Orthorhombic Na2MnBr2Cl2 from first principles

Na2MnBr2Cl2 was modelled from Li2MnBr4 (Cmmm) by making a 2 + 2 superlattice of Br and Cl (100) planes, then replacing Li by Na.

Structure relaxed by r2SCAN in our DFT code. Also run on that structure: G0W0@r2SCAN (VASP). Relaxed separately: PBEsol (our DFT code).

Computing times, on virtual CPUs of a shared AMD EPYC server
Method | k-points | One run
r2SCAN (our DFT code) | 7×3×2 | 86 s on 2 CPUs
PBEsol (our DFT code) | 7×3×2 | 2.1 min on 1 CPU
SCAN (VASP) | 7×3×2 | not given
HSE06 (our DFT code) | 5×2×2 | 2.8 min on 2 CPUs
r2SCANh (VASP) | 4×2×1 | not given
G0W0@r2SCAN (VASP) | 4×2×1 | not given
PBEsol+DMFT (w2dynamics) | 10×4×4 | not given
One run is the wall time to compute the 14-atom cell from scratch, at fixed geometry with those k-points, plus any analysis of its bands, orbitals and charges, which differs between methods. Semilocal runs correct the energies, forces and stresses of HSE06 (our DFT code) for a coarse k-mesh, and a single run's time leaves them out. DMFT's k-points and times are for primitive cells, which can have fewer atoms, and one run covers its bands and all the iterations of its loop.

The G0W0@r2SCAN gap is rough, as its basis and k-mesh aren't fully converged. The formation energy's elemental references include the Br2 molecule and antiferromagnetic fcc Mn. Bulk Na2MnBr2Cl2 was computed with parallel spins. At its relaxed geometry under PBEsol, the lower of two antiparallel starts ends within 15 meV per magnetic atom, so the true order is left open.

The crystal is orthorhombic (Pmm2). Its primitive cell in POSCAR format:
Na2MnBr2Cl2
1.0
-3.9132 0 0
0 0 -8.2455
0 -11.4569 0
Na Mn Cl Br
4 2 4 4
Direct
0 0.7389 0.7501
0 0.262 0.2502
0 0.7389 0.2499
0 0.262 0.7498
0.5 0.9968 0.5
0.5 0.502 0
0 0.7039 0
0 0.7925 0.5
0.5 0.5023 0.223
0.5 0.5023 0.777
0 0.2303 0.5
0 0.2718 0
0.5 0.998 0.7338
0.5 0.998 0.2662

Property | r2SCAN | G0W0@r2SCAN | PBEsol
Band gap (eV) | 3.19 | 5.70 | 1.85
Formation energy (eV/atom) | −1.782 | n/a | −1.414
Spin moment per atom (μB) | 0.71 | n/a | 0.71
Volume per atom (Å³) | 26.40 | n/a | 26.15
Bulk modulus (GPa) | 19 | n/a | 18
Shear modulus (GPa) | 12 | n/a | 10

In r2SCAN the valence edge is mainly Br p and Mn d; the conduction edge is mainly Mn d. Dynamical mean-field theory (PBEsol+DMFT in w2dynamics; U = 6.8 eV and J = 0.76 eV on Mn d; a static U of 3 eV on Br p and 4 eV on Cl p) describes the paramagnet at 600 K. Such results depend on U and J, and a gap is typically 0.6 eV off. The paramagnet is an insulator, whose gap is set by a wide band with few states. It has a gap of about 4.7 eV and unscreened d moments of up to 4.9 μB.

At 0 K, PBEsol finds no imaginary vibration at the zone centre.